Relaxed structures: Ag2TaSbO6

In Ag2TaSbO6, every Ag atom was replaced by Li or K. Each began in the structure of Ag2TaSbO6, and the atoms and the lattice relaxed within its symmetry.

Ag2TaSbO6 (R-3), relaxed in PBEsol (GPAW):
{"group": "R-3", "cell": {"a": 5.479, "c": 13.676}, "sites": [["Ag", "6c", 0, 0, 0.249], ["O", "18f", 0.0008, 0.5732, 0.2498], ["Sb", "3b", 0, 0, 0.5], ["Ta", "3a", 0, 0, 0]]}

Li2TaSbO6 (R-3), relaxed in PBE (VASP):
{"group": "R-3", "cell": {"a": 5.202, "c": 13.833}, "sites": [["Li", "6c", 0, 0, 0.2753], ["O", "18f", 0.0052, 0.6266, 0.2526], ["Sb", "3b", 0, 0, 0.5], ["Ta", "3a", 0, 0, 0]]}

Li2TaSbO6 (R-3), relaxed in PBEsol (GPAW):
{"group": "R-3", "cell": {"a": 5.176, "c": 13.679}, "sites": [["Li", "6c", 0, 0, 0.2785], ["O", "18f", 0.0066, 0.3828, 0.2526], ["Sb", "3b", 0, 0, 0.5], ["Ta", "3a", 0, 0, 0]]}

Li2TaSbO6 (R-3), relaxed in AM05 (SIESTA):
{"group": "R-3", "cell": {"a": 5.203, "c": 13.782}, "sites": [["Li", "6c", 0, 0, 0.2778], ["O", "18f", 0.003, 0.6257, 0.2537], ["Sb", "3b", 0, 0, 0.5], ["Ta", "3a", 0, 0, 0]]}

K2TaSbO6 (Fm-3m), relaxed in PBE (VASP):
{"group": "Fm-3m", "cell": {"a": 8.04}, "sites": [["K", "8c", 0.25, 0.25, 0.25], ["O", "24e", 0, 0, 0.2493], ["Sb", "4b", 0, 0, 0.5], ["Ta", "4a", 0, 0, 0]]}

K2TaSbO6 (Fm-3m), relaxed in AM05 (SIESTA):
{"group": "Fm-3m", "cell": {"a": 8.006}, "sites": [["K", "8c", 0.25, 0.25, 0.25], ["O", "24e", 0, 0, 0.2474], ["Sb", "4b", 0, 0, 0.5], ["Ta", "4a", 0, 0, 0]]}

K2TaSbO6 (R-3), held on the lattice of Ag2TaSbO6, relaxed in PBE (VASP):
{"group": "R-3", "cell": {"a": 5.557, "c": 13.839}, "sites": [["K", "6c", 0, 0, 0.2498], ["O", "18f", 0.0001, 0.5002, 0.7499], ["Sb", "3b", 0, 0, 0.5], ["Ta", "3a", 0, 0, 0]]}

K2TaSbO6 (R-3), held on the lattice of Ag2TaSbO6, relaxed in PBEsol (GPAW):
{"group": "R-3", "cell": {"a": 5.479, "c": 13.676}, "sites": [["K", "6c", 0, 0, 0.2498], ["O", "18f", 0.0008, 0.5005, 0.2499], ["Sb", "3b", 0, 0, 0.5], ["Ta", "3a", 0, 0, 0]]}
